Cubic LiGa2Sn from first principles

This crystal was modelled from LiAg2Sn (Fm-3m) by replacing Ag by Ga.

We optimised the atoms and lattice with plane-wave PBEsol in VASP, keeping the symmetry. For comparison we relaxed it with the machine-learned potential PET-OMat-S.

Computing times, on virtual CPUs of a shared Intel Xeon server
Method | k-points | One run
PBEsol (VASP) | 11×11×11 | 39 s on 1 CPU
PET-OMat-S | n/a | under 1 s on 1 CPU
One run is the wall time to compute the 4-atom cell from scratch, at fixed geometry with those k-points, plus any analysis of its bands, orbitals and charges, which differs between methods.

A machine-learned potential finds that this structure, once disturbed, distorts and gains at least 53 meV per atom. The Fermi velocity is from interpolated bands, which at times puts it 10 to 20% too low. The density of states is a broadened average over interpolated bands, and can be 20% or more from the value at the Fermi level itself.

Cubic, Fm-3m (No. 225), with a = 6.839 Å
Li 4a (0, 0, 0)
Ga 8c (1/4, 1/4, 1/4)
Sn 4b (0, 0, 1/2)

At 0 K, PBEsol finds it unstable against strain, though local-orbital rev-vdW-DF2 in the program CP2K finds no imaginary vibration at the zone centre.

Property | Method and value
Formation energy (eV/atom) | PBEsol gives −0.083, PET-OMat-S gives −0.090
Volume per atom (Å³) | PBEsol gives 20.00, PET-OMat-S gives 21.06
Density of states at E_F (states/eV per atom) | PBEsol gives 0.51
Highest phonon at Γ (cm⁻¹) | PBEsol gives 199, PET-OMat-S gives 176
Mean Fermi velocity (10⁵ m/s) | PBEsol gives 8.4

It has no band gap in PBEsol. With 14×14×14 k-points in place of 11×11×11, PBEsol gives a density of states at E_F of 0.46 states/eV per atom and a mean Fermi velocity of 9.3 × 10⁵ m/s.